Relaxed structures: Fe5Co3

One point defect at a time was put into Fe5Co3: Fe vacancy (next to 8 Fe); Co vacancy. The perfect cell has 32 atoms. Its lattice was held, and the atoms relaxed.

A neutral Fe vacancy (next to 8 Fe) in Fe5Co3 (Im-3m), 32-atom cell, spin-polarized, relaxed in PBEsol (VASP):
{"group": "Fm-3m", "cell": {"a": 11.208}, "sites": [["Co", "24d", 0, 0.25, 0.25], ["Co", "24e", 0, 0, 0.2516], ["Fe", "4b", 0, 0, 0.5], ["Fe", "8c", 0.25, 0.25, 0.25], ["Fe", "32f", 0.1214, 0.1214, 0.1214], ["Fe", "32f", 0.1255, 0.1255, 0.3745]]}

A neutral Co vacancy in Fe5Co3 (Im-3m), 32-atom cell, spin-polarized, relaxed in PBEsol (VASP):
{"group": "I4/mmm", "cell": {"a": 7.925, "c": 11.208}, "sites": [["Co", "2a", 0, 0, 0], ["Co", "4d", 0, 0.5, 0.25], ["Co", "8f", 0.25, 0.25, 0.25], ["Co", "8h", 0.2481, 0.2481, 0], ["Fe", "4c", 0, 0.5, 0], ["Fe", "4e", 0, 0, 0.2484], ["Fe", "16n", 0, 0.2428, 0.3788], ["Fe", "16n", 0, 0.2511, 0.1257]]}
